Relaxed structures: TaNbRu6

One point defect at a time was put into TaNbRu6: Ru vacancy (next to 1 Nb, 8 Ru and 3 Ta); Ta vacancy. The perfect cell has 32 atoms. Its lattice was held, and the atoms relaxed.

TaNbRu6 (C2/m), relaxed in r2SCAN:
{"group": "C2/m", "cell": {"a": 8.713, "b": 3.861, "c": 7.723, "beta": 116.31}, "sites": [["Nb", "2a", 0, 0, 0], ["Ru", "4i", 0.0001, 0.5, 0.7494], ["Ru", "4i", 0.2497, 0.5, 0.1249], ["Ru", "4i", 0.25, 0.5, 0.6253], ["Ta", "2c", 0, 0, 0.5]]}

TaNbRu6 (C2/m), relaxed in LDA:
{"group": "C2/m", "cell": {"a": 8.612, "b": 3.818, "c": 7.64, "beta": 116.34}, "sites": [["Nb", "2a", 0, 0, 0], ["Ru", "4i", 0.0001, 0.5, 0.7497], ["Ru", "4i", 0.2497, 0.5, 0.1249], ["Ru", "4i", 0.25, 0, 0.3746], ["Ta", "2c", 0, 0, 0.5]]}

A neutral Ru vacancy (next to 1 Nb, 8 Ru and 3 Ta) in TaNbRu6 (C2/m), 32-atom cell, relaxed in r2SCAN:
31
Lattice="0 7.7222 0 3.1495 -3.8611 -7.052 -8.7061 0 0.3411" pbc="T T T"
Nb -5.516 3.861 -6.667
Ru 0.602 3.861 -6.125
Ru 0.562 0 -6.034
Ru -3.786 -1.887 -5.904
Ru -3.786 1.887 -5.904
Ru 2.36 -1.926 -5.288
Ru 2.36 1.926 -5.288
Ru -1.971 3.861 -5.154
Ru -1.997 0 -5.083
Ru -0.211 -1.943 -4.303
Ru -0.211 1.943 -4.303
Ru -4.548 0 -4.171
Ru -4.57 3.861 -4.14
Ta 1.539 3.861 -3.497
Ta -2.775 1.992 -3.357
Ta -2.775 5.731 -3.357
Ta -7.09 0 -3.189
Ru -1.007 0 -2.554
Ru -5.338 1.922 -2.401
Ru -5.338 5.8 -2.401
Ru 0.784 1.894 -1.776
Ru 0.784 5.828 -1.776
Ru -3.563 0 -1.624
Ru -3.553 3.861 -1.55
Ru -1.781 1.925 -0.802
Ru -1.781 5.797 -0.802
Ru -6.166 0 -0.61
Ru -6.113 3.861 -0.642
Nb -0.042 3.861 -0.084
Nb -4.362 1.935 0.169
Nb -4.362 5.787 0.169

A neutral Ru vacancy (next to 1 Nb, 8 Ru and 3 Ta) in TaNbRu6 (C2/m), 32-atom cell, relaxed in LDA:
31
Lattice="0 7.6369 0 3.1163 -3.8184 -6.9754 -8.6055 0 0.3414" pbc="T T T"
Nb -5.461 3.818 -6.603
Ru 0.563 0 -5.98
Ru 0.592 3.818 -6.049
Ru -3.739 -1.874 -5.835
Ru -3.739 1.874 -5.835
Ru 2.336 -1.905 -5.231
Ru 2.336 1.905 -5.231
Ru -1.946 3.818 -5.095
Ru -1.974 0 -5.028
Ru -0.205 -1.915 -4.263
Ru -0.205 1.915 -4.263
Ru -4.49 0 -4.12
Ru -4.525 3.818 -4.094
Ta 1.51 3.818 -3.455
Ta -2.729 1.977 -3.313
Ta -2.729 5.66 -3.313
Ta -7.016 0 -3.15
Ru -0.994 0 -2.527
Ru -5.274 1.902 -2.373
Ru -5.274 5.735 -2.373
Ru 0.775 1.876 -1.753
Ru 0.775 5.761 -1.753
Ru -3.52 0 -1.602
Ru -3.514 3.818 -1.533
Ru -1.76 1.903 -0.788
Ru -1.76 5.734 -0.788
Ru -6.088 0 -0.604
Ru -6.043 3.818 -0.628
Nb -0.035 3.818 -0.083
Nb -4.31 1.913 0.17
Nb -4.31 5.724 0.17

A neutral Ta vacancy in TaNbRu6 (C2/m), 32-atom cell, relaxed in r2SCAN:
{"group": "C2/m", "cell": {"a": 15.447, "b": 7.722, "c": 8.713, "beta": 116.31}, "sites": [["Nb", "4f", 0.25, 0.25, 0.5], ["Nb", "4i", 0.2424, 0.5, 0.9978], ["Ru", "4i", 0.061, 0.5, 0.7499], ["Ru", "4i", 0.0617, 0, 0.7577], ["Ru", "4i", 0.123, 0, 0.5048], ["Ru", "4i", 0.1268, 0.5, 0.4999], ["Ru", "4i", 0.1821, 0, 0.2418], ["Ru", "4i", 0.1864, 0.5, 0.2513], ["Ru", "8j", 0.0606, 0.2359, 0.2425], ["Ru", "8j", 0.1221, 0.2436, 0.0001], ["Ru", "8j", 0.1885, 0.2501, 0.7517], ["Ta", "2b", 0, 0.5, 0], ["Ta", "4h", 0, 0.2536, 0.5]]}

A neutral Ta vacancy in TaNbRu6 (C2/m), 32-atom cell, relaxed in LDA:
{"group": "C2/m", "cell": {"a": 15.28, "b": 7.637, "c": 8.612, "beta": 116.34}, "sites": [["Nb", "4f", 0.25, 0.25, 0.5], ["Nb", "4i", 0.2436, 0.5, 0.9984], ["Ru", "4i", 0.0615, 0.5, 0.7503], ["Ru", "4i", 0.0616, 0, 0.7571], ["Ru", "4i", 0.1238, 0, 0.5046], ["Ru", "4i", 0.1264, 0.5, 0.4996], ["Ru", "4i", 0.1828, 0, 0.2428], ["Ru", "4i", 0.1862, 0.5, 0.2504], ["Ru", "8j", 0.0609, 0.238, 0.2434], ["Ru", "8j", 0.122, 0.2434, 0.0002], ["Ru", "8j", 0.1885, 0.2502, 0.7523], ["Ta", "2b", 0, 0.5, 0], ["Ta", "4h", 0, 0.2526, 0.5]]}
